Relaxed structures: PdPtGe

In PdPtGe, one Ge atom in 9 (next to 6 Pd and 3 Pt) was replaced by Al or Ga. All runs used one cell of 27 atoms, in which the atoms and the lattice relaxed.

Al substituting for Ge (next to 6 Pd and 3 Pt) in PdPtGe (P31m), 1 in 9, relaxed in r2SCAN (VASP):
{"group": "R3", "cell": {"a": 11.411, "c": 11.012}, "sites": [["Al", "3a", 0, 0, 0.1627], ["Ge", "3a", 0, 0, 0.4967], ["Ge", "3a", 0, 0, 0.8409], ["Ge", "9b", 0.0018, 0.3343, 0.8351], ["Ge", "9b", 0.0031, 0.6682, 0.333], ["Pd", "9b", 0.1933, 0.068, 0.3288], ["Pd", "9b", 0.1965, 0.0676, 0.6673], ["Pd", "9b", 0.2016, 0.0699, 0.0034], ["Pt", "9b", 0.0848, 0.5756, 0.831], ["Pt", "9b", 0.0878, 0.5749, 0.1654], ["Pt", "9b", 0.0885, 0.844, 0.8358]]}

Al substituting for Ge (next to 6 Pd and 3 Pt) in PdPtGe (P31m), 1 in 9, relaxed in PBEsol (VASP):
{"group": "R3", "cell": {"a": 11.423, "c": 10.776}, "sites": [["Al", "3a", 0, 0, 0.1625], ["Ge", "3a", 0, 0, 0.4961], ["Ge", "3a", 0, 0, 0.8421], ["Ge", "9b", 0.0012, 0.3341, 0.8344], ["Ge", "9b", 0.0035, 0.6682, 0.3331], ["Pd", "9b", 0.1958, 0.0692, 0.3291], ["Pd", "9b", 0.1966, 0.0683, 0.6675], ["Pd", "9b", 0.2004, 0.4625, 0.6698], ["Pt", "9b", 0.0857, 0.5755, 0.831], ["Pt", "9b", 0.0886, 0.5751, 0.1652], ["Pt", "9b", 0.0887, 0.8451, 0.8364]]}

Ga substituting for Ge (next to 6 Pd and 3 Pt) in PdPtGe (P31m), 1 in 9, relaxed in r2SCAN (VASP):
{"group": "R3", "cell": {"a": 11.412, "c": 11.027}, "sites": [["Ga", "3a", 0, 0, 0.8318], ["Ge", "3a", 0, 0, 0.1615], ["Ge", "3a", 0, 0, 0.5066], ["Ge", "9b", 0.0013, 0.3339, 0.501], ["Ge", "9b", 0.0022, 0.6671, 0.9998], ["Pd", "9b", 0.1957, 0.0675, 0.3336], ["Pd", "9b", 0.1988, 0.0688, 0.9972], ["Pd", "9b", 0.1993, 0.4631, 0.3356], ["Pt", "9b", 0.0843, 0.5758, 0.4991], ["Pt", "9b", 0.088, 0.5757, 0.8317], ["Pt", "9b", 0.0882, 0.844, 0.502]]}

Ga substituting for Ge (next to 6 Pd and 3 Pt) in PdPtGe (P31m), 1 in 9, relaxed in PBEsol (VASP):
{"group": "R3", "cell": {"a": 11.417, "c": 10.802}, "sites": [["Ga", "3a", 0, 0, 0.8309], ["Ge", "3a", 0, 0, 0.161], ["Ge", "3a", 0, 0, 0.508], ["Ge", "9b", 0.0007, 0.3337, 0.5006], ["Ge", "9b", 0.0026, 0.6671, 0.9999], ["Pd", "9b", 0.1956, 0.068, 0.3338], ["Pd", "9b", 0.199, 0.4616, 0.3357], ["Pd", "9b", 0.1994, 0.0696, 0.9971], ["Pt", "9b", 0.0848, 0.5754, 0.4989], ["Pt", "9b", 0.0885, 0.5756, 0.8316], ["Pt", "9b", 0.0887, 0.845, 0.5025]]}
